Relaxed structures: Hg5S3Se2

The amount of Cl in Hg5S3Se2 was varied, by putting it in place of one S atom (site 2 of 2) in cells of 30 and 20 atoms. In each cell the atoms and the lattice relaxed.

Cl substituting for S (site 2 of 2) in Hg5S3Se2 (C2), 11.1% Cl, relaxed in r2SCAN:
30
Lattice="-6.7849 -0.0043 -6.7819 6.7913 -0.0006 -6.7883 0.0007 -9.1127 -6.7884" pbc="T T T"
Se -0.708 -8.225 -18.314
Hg -1.296 -6.444 -16.459
Se 0.754 -5.124 -15.535
Hg 2.794 -6.787 -14.971
Cl -2.056 -8.204 -14.241
Hg -0.054 -3.465 -13.534
S 2.067 -8.191 -12.925
S 2.064 -2.127 -12.878
Hg 3.965 -3.756 -12.263
Hg -2.853 -6.528 -12.006
Se -0.646 -5.17 -11.555
Hg 1.439 -6.743 -10.906
Hg 1.445 -0.563 -10.91
S -3.352 -8.231 -10.2
S 3.364 -5.166 -10.177
S -3.361 -2.176 -10.215
Hg -1.405 -3.713 -9.434
Se 0.68 -2.129 -8.863
Se 0.73 -8.163 -8.769
Hg 2.776 -3.655 -8.171
Hg -4.24 -0.897 -8.244
S -2.073 -5.198 -7.456
S 4.706 -2.094 -7.47
Hg -0.016 -6.558 -6.715
Hg 0.221 -0.72 -6.689
S 2.048 -5.128 -6.149
Hg 3.991 -0.656 -5.444
Se -0.753 -2.162 -4.734
Hg 1.392 -3.65 -4.119
Hg -1.336 -0.581 -2.647

Cl substituting for S (site 2 of 2) in Hg5S3Se2 (C2), 11.1% Cl, relaxed in PBEsol:
30
Lattice="-6.7249 -0.0039 -6.7203 6.7322 -0.0001 -6.7276 0.0011 -9.031 -6.7267" pbc="T T T"
Se -0.695 -8.159 -18.157
Hg -1.299 -6.411 -16.309
Se 0.742 -5.086 -15.404
Hg 2.774 -6.716 -14.825
Cl -2.038 -8.13 -14.112
Hg -0.037 -3.442 -13.427
S 2.053 -8.113 -12.804
S 2.052 -2.113 -12.76
Hg 3.952 -3.712 -12.144
Hg -2.818 -6.489 -11.905
Se -0.642 -5.116 -11.452
Hg 1.43 -6.664 -10.812
Hg 1.434 -0.574 -10.807
S -3.33 -8.158 -10.1
S 3.336 -5.111 -10.083
S -3.337 -2.147 -10.117
Hg -1.409 -3.67 -9.354
Se 0.674 -2.119 -8.779
Se 0.713 -8.087 -8.701
Hg -4.2 -0.866 -8.156
Hg 2.753 -3.63 -8.081
S -2.052 -5.146 -7.387
S 4.669 -2.081 -7.399
Hg -0.014 -6.501 -6.668
Hg 0.212 -0.692 -6.64
S 2.031 -5.089 -6.088
Hg 3.956 -0.653 -5.397
Se -0.735 -2.135 -4.69
Hg 1.389 -3.618 -4.082
Hg -1.347 -0.581 -2.62

Cl substituting for S (site 2 of 2) in Hg5S3Se2 (C2), 16.7% Cl, relaxed in r2SCAN:
20
Lattice="0.0133 -3.063 -6.8206 -6.7957 3.0387 0.0242 0.0377 9.1464 -6.8015" pbc="T T T"
Hg -2.834 5.59 -12.004
Se -0.612 6.964 -11.601
Hg -5.254 8.495 -10.964
S -3.383 3.905 -10.209
Hg -1.367 2.437 -9.449
Se -6.075 7.045 -8.859
Hg -4.291 5.208 -8.227
S -2.048 0.921 -7.482
Cl -2.048 7.014 -7.472
Hg -0.016 -0.485 -6.797
Hg -6.544 8.442 -6.648
S -4.684 10.093 -6.178
S -4.735 3.958 -6.08
Hg -2.798 2.349 -5.485
Se -0.751 3.96 -4.742
Hg -5.434 5.473 -4.092
S -3.371 0.89 -3.417
Hg -1.253 -0.439 -2.917
Se -6.035 3.976 -1.946
Hg -3.921 2.37 -1.413

Cl substituting for S (site 2 of 2) in Hg5S3Se2 (C2), 16.7% Cl, relaxed in PBEsol:
20
Lattice="0.0123 -3.0339 -6.7544 -6.7369 3.0136 0.0214 0.0321 9.0647 -6.7378" pbc="T T T"
Hg -2.803 5.53 -11.913
Se -0.608 6.906 -11.493
Hg -5.214 8.428 -10.856
S -3.353 3.873 -10.113
Hg -1.371 2.407 -9.363
Se -6.034 6.979 -8.782
Hg -4.246 5.175 -8.147
S -2.032 0.911 -7.408
Cl -2.03 6.95 -7.403
Hg -0.009 -0.475 -6.735
Hg -6.509 8.383 -6.604
S -4.65 10.002 -6.114
S -4.688 3.921 -6.024
Hg -2.764 2.332 -5.427
Se -0.737 3.922 -4.698
Hg -5.373 5.426 -4.058
S -3.349 0.894 -3.378
Hg -1.266 -0.443 -2.879
Se -5.991 3.941 -1.935
Hg -3.904 2.356 -1.382
